Relaxed structures: ZrWSn2S8

Superlattices of ZrWSn2S8 and ZrWSn2Se8 were built with (010) interfaces. Each has n planes of S and then n of Se, and n was varied. Indices refer to the conventional cell of the ordered crystal (C2/m). On the hexagonal axes of the simpler crystal in which Zr and Sn aren't told apart, (010) is of the type {11-20}. Each stands free: its atoms and lattice relaxed, so the two kinds of layer share one in-plane lattice. The two pure crystals are given unstrained, in the same structure.

ZrWSn2Se4S4 (C2/m), 1 + 1 superlattice, relaxed in LDA (GPAW):
{"group": "C2/m", "cell": {"a": 12.655, "b": 7.597, "c": 6.952, "beta": 122.91}, "sites": [["S", "8j", 0.0046, 0.2712, 0.2688], ["Se", "4i", 0.2355, 0.5, 0.7608], ["Se", "4i", 0.2479, 0, 0.7811], ["Sn", "4f", 0.25, 0.25, 0.5], ["W", "2d", 0, 0.5, 0.5], ["Zr", "2b", 0, 0.5, 0]]}

ZrWSn2Se4S4 (P2), 2 + 2 superlattice, relaxed in LDA (GPAW):
{"group": "P2", "cell": {"a": 7.001, "b": 7.422, "c": 10.692, "beta": 90.52}, "sites": [["S", "2e", 0.0127, 0.512, 0.2377], ["S", "2e", 0.2333, 0.7582, 0.5197], ["S", "2e", 0.2683, 0.7338, 0.0053], ["S", "2e", 0.494, 0.5071, 0.2217], ["Se", "2e", 0.0254, 0.9982, 0.267], ["Se", "2e", 0.2399, 0.2451, 0.4891], ["Se", "2e", 0.2579, 0.2427, 0.001], ["Se", "2e", 0.4678, 0.0027, 0.2511], ["Sn", "2e", 0.2462, 0.2647, 0.7422], ["Sn", "2e", 0.2515, 0.7546, 0.7666], ["W", "1b", 0, 0.9847, 0.5], ["W", "1c", 0.5, 0.4853, 0], ["Zr", "1a", 0, 0.5127, 0], ["Zr", "1d", 0.5, 0.9793, 0.5]]}

ZrWSn2Se8 (C2/m), relaxed in LDA (GPAW):
{"group": "C2/m", "cell": {"a": 12.972, "b": 7.616, "c": 7.016, "beta": 122.63}, "sites": [["Se", "4i", 0.228, 0.5, 0.7512], ["Se", "4i", 0.244, 0.5, 0.2128], ["Se", "8j", 0.0006, 0.2505, 0.7388], ["Sn", "4f", 0.25, 0.25, 0.5], ["W", "2d", 0, 0.5, 0.5], ["Zr", "2b", 0, 0.5, 0]]}
